Relaxed structures: InN

In InN, every In atom was replaced by Sc or Hf. Each began in the structure of InN, and the atoms and the lattice relaxed within its symmetry.

HfN (Fm-3m), held on the lattice of InN, relaxed in PBEsol (GPAW):
{"group": "Fm-3m", "cell": {"a": 4.641}, "sites": [["Hf", "4a", 0, 0, 0], ["N", "4b", 0, 0, 0.5]]}
